CoNi2Cu (R3m)

The starting structure is that of Ni (Fm-3m), with 1/4 of the Ni replaced by Co and 1/4 of the Ni replaced by Cu in one ordered arrangement.

The geometry is from PBEsol (VASP, 500 eV cutoff) under symmetry constraints. Values from the machine-learned potential MACE-MPA-0 follow a separate relaxation.

Computing times, on virtual CPUs of a shared server
Method | k-points | One run
PBEsol (VASP) | 16×16×16 | 3.5 min on 6 CPUs
r2SCAN+rVV10 (VASP) | 16×16×16 | 13 min on 12 CPUs
MACE-MPA-0 | n/a | under 1 s on 1 CPU
One run is the wall time to compute the 4-atom cell from scratch, at fixed geometry with those k-points, plus any analysis of its bands, orbitals and charges, which differs between methods.

The plasma energy is the unscreened one, from the bands' slopes on the Fermi surface, which was sampled on a fine grid of its own, and not on the k-mesh. It is not the plasmon's energy, which is shifted by transitions between bands. Among metals that have been measured, Drude fits to optical data mostly come within 10% of such values for simple and noble metals. They are up to about 40% lower for transition metals and their compounds, and lower still for strongly correlated ones. The mean over directions is a root mean square. Bulk CoNi2Cu was computed with parallel spins. At its relaxed geometry under PBEsol, one antiparallel start ends about 95 meV per magnetic atom higher, and no other order was tried.

The crystal is trigonal (R3m). Its primitive cell in POSCAR format:
CoNi2Cu
1.0
1.2284 2.1276 0
-1.2284 2.1276 0
0 -1.4184 8.1058
Co Ni Cu
1 2 1
Direct
0.2479 0.2479 0.7438
0.5006 0.5006 0.5017
0.7513 0.7513 0.2538
0.0002 0.0002 0.0007

Property | Method and value
Formation energy (eV/atom) | PBEsol gives 0.036, MACE-MPA-0 gives 0.032
Spin moment per atom (μB) | PBEsol gives 0.65
Volume per atom (Å³) | PBEsol gives 10.59, MACE-MPA-0 gives 11.16
Drude plasma energy (mean over directions), in eV | PBEsol gives 6.04

It has no band gap in PBEsol, and the states at the Fermi level are mainly Ni d and Co d.

At 0 K, MACE-MPA-0 finds no imaginary vibration in a supercell of 64 atoms. In PBEsol it is unstable against its elements.